Crystal record: Zr8Bi (I4/mmm)

The starting structure is a calculated one from the Alexandria database (agm005548451).

Our DFT code relaxed the cell in r2SCAN, with our DFT code's soft PAW datasets, plane waves to 500 eV, Gaussian smearing of 0.1 eV. That geometry also served for the hybrid HSE06 (our DFT code). A copy was also relaxed with PBEsol (our DFT code) and the machine-learned potential SevenNet-l3i5.

Computing times, on virtual CPUs of a shared AMD EPYC server
Method | k-points | One run
r2SCAN (our DFT code) | 8×8×8 | 92 s on 1 CPU
r2SCAN (GPAW) | 8×8×8 | not given
PBEsol (our DFT code) | 8×8×8 | 68 s on 1 CPU
r2SCAN+SOC (our DFT code) | 8×8×8 | 3.6 min on 2 CPUs
HSE06 (our DFT code) | 8×8×8 | 2 min on 16 CPUs
SevenNet-l3i5 | n/a | under 1 s on 1 CPU
One run is the wall time to compute the 9-atom cell from scratch, at fixed geometry with those k-points, plus any analysis of its bands, orbitals and charges, which differs between methods.

HSE06 tends to make a metal's bands too wide and its moments too large, so a GGA is often nearer to measurement. The density of states is a broadened average over interpolated bands, and can be 20% or more from the value at the Fermi level itself.

data_Zr8Bi
_symmetry_space_group_name_H-M 'I4/mmm'
_symmetry_Int_Tables_number 139
_cell_length_a 9.915
_cell_length_b 9.915
_cell_length_c 4.276
_cell_angle_alpha 90
_cell_angle_beta 90
_cell_angle_gamma 90
loop_
_atom_site_label
_atom_site_fract_x
_atom_site_fract_y
_atom_site_fract_z
Zr1 0.3306 0.3306 0
Zr2 0 0.3354 0
Bi1 0 0 0

Property | r2SCAN | HSE06 | PBEsol | SevenNet-l3i5
Formation energy (eV/atom) | −0.115 | n/a | −0.128 | −0.047
Volume per atom (Å³) | 23.35 | n/a | 22.37 | 23.93
Bulk modulus (GPa) | n/a | n/a | 99 | 80
Density of states at E_F (states/eV per atom) | 1.07 | 0.91 | 1.06 | n/a
Shear modulus (GPa) | n/a | n/a | 33 | 14
Debye temperature from elasticity (K) | n/a | n/a | 244 | 166
Highest phonon at Γ (cm⁻¹) | n/a | n/a | 181 | 178

It has no band gap in r2SCAN, and the states at the Fermi level are mainly Zr d. It has none in HSE06 either.

At 0 K, PBEsol finds no imaginary vibration at the zone centre.